Crystal record: Sn6Se5 (C2/m)

This crystal was built from Pb6S5 (C2/m) by replacing Pb by Sn, then replacing S by Se.

How was it computed?
We optimised the atoms and lattice with plane-wave r2SCAN in VASP, keeping the symmetry. We then ran the hybrid HSE06 (VASP) on the result. For comparison we relaxed it with PBEsol (VASP) and the machine-learned potential PET-OMAD-S.

Computing times, on virtual CPUs of a shared Intel Xeon server
Method | k-points | One run
r2SCAN (VASP) | 6×6×5 | not given
r2SCAN (GPAW) | 6×6×5 | 7 min on 8 CPUs
PBEsol (VASP) | 6×6×5 | not given
r2SCAN-L (VASP) | 6×6×5 | not given
HSE06 (VASP) | 6×6×6 | not given
PET-OMAD-S | n/a | under 1 s on 1 CPU
One run is the wall time to compute the 11-atom cell from scratch, at fixed geometry with those k-points, plus any analysis of its bands, orbitals and charges, which differs between methods. HSE06 (VASP) takes its exact exchange from every second k-point along each axis.

HSE06 tends to make a metal's bands too wide and its moments too large, so a GGA is often nearer to measurement. The density of states is a broadened average over interpolated bands, and can be 20% or more from the value at the Fermi level itself.

Where are the atoms?
{"space_group": "C2/m (No. 12)", "abc_angstrom": [7.098, 13.196, 7.016], "angles": [90, 113.01, 90], "sites": [["Se", "2a", 0, 0, 0], ["Se", "4g", 0, 0.2897, 0], ["Se", "4h", 0, 0.1484, 0.5], ["Sn", "4i", 0.7316, 0, 0.2394], ["Sn", "8j", 0.2848, 0.153, 0.2653]]}

What does the calculation predict?
Property | r2SCAN | HSE06 | PBEsol | PET-OMAD-S
Formation energy (eV/atom) | −0.260 | n/a | −0.324 | −0.327
Volume per atom (Å³) | 27.50 | n/a | 26.05 | 26.13
Bulk modulus (GPa) | n/a | n/a | n/a | 36
Density of states within 0.4 eV of E_F (states/eV per atom) | 0.32 | 0.27 | 0.35 | n/a

It has no band gap in r2SCAN, and the states at the Fermi level are mainly Sn p. It has none in HSE06 either.

What is known of its stability?
At 0 K, PET-OMAD-S finds no imaginary vibration at the zone centre.